Relaxed structures: InGaAs2

One point defect at a time was put into InGaAs2: As vacancy (next to 4 In); As-on-In antisite (site 2 of 2). The perfect cell has 32 atoms. Its lattice was held, and the atoms relaxed.

A neutral As vacancy (next to 4 In) in InGaAs2 (P3m1), 32-atom cell, spin-polarized, relaxed in PBE (GPAW):
{"group": "P3m1", "cell": {"a": 8.42, "c": 13.908}, "sites": [["As", "1a", 0, 0, 0.194], ["As", "1c", "2/3", "1/3", 0.4231], ["As", "1c", "2/3", "1/3", 0.9469], ["As", "3d", 0.0093, 0.5046, 0.6928], ["As", "3d", 0.1652, 0.3304, 0.9509], ["As", "3d", 0.175, 0.3501, 0.4254], ["As", "3d", 0.5006, 0.0012, 0.1864], ["Ga", "1a", 0, 0, 0.0122], ["Ga", "1c", "2/3", "1/3", 0.2421], ["Ga", "3d", 0.169, 0.3381, 0.2428], ["Ga", "3d", 0.501, 0.0019, 0.004], ["In", "1a", 0, 0, 0.4499], ["In", "1c", "2/3", "1/3", 0.7525], ["In", "3d", 0.1456, 0.2912, 0.7565], ["In", "3d", 0.5045, 0.009, 0.5031]]}

A neutral As-on-In antisite (site 2 of 2) in InGaAs2 (P3m1), 32-atom cell, relaxed in PBE (GPAW):
{"group": "P3m1", "cell": {"a": 8.42, "c": 13.908}, "sites": [["As", "1a", 0, 0, 0.1873], ["As", "1a", 0, 0, 0.4901], ["As", "1a", 0, 0, 0.6842], ["As", "1c", "2/3", "1/3", 0.4226], ["As", "1c", "2/3", "1/3", 0.95], ["As", "3d", 0.0005, 0.5003, 0.6874], ["As", "3d", 0.1658, 0.3315, 0.4233], ["As", "3d", 0.1666, 0.3332, 0.9505], ["As", "3d", 0.5002, 0.0003, 0.1875], ["Ga", "1a", 0, 0, 0.0059], ["Ga", "1c", "2/3", "1/3", 0.2418], ["Ga", "3d", 0.1667, 0.3334, 0.2417], ["Ga", "3d", 0.5002, 0.0003, 0.006], ["In", "1c", "2/3", "1/3", 0.7578], ["In", "3d", 0.1659, 0.3318, 0.758], ["In", "3d", 0.5017, 0.0033, 0.4965]]}
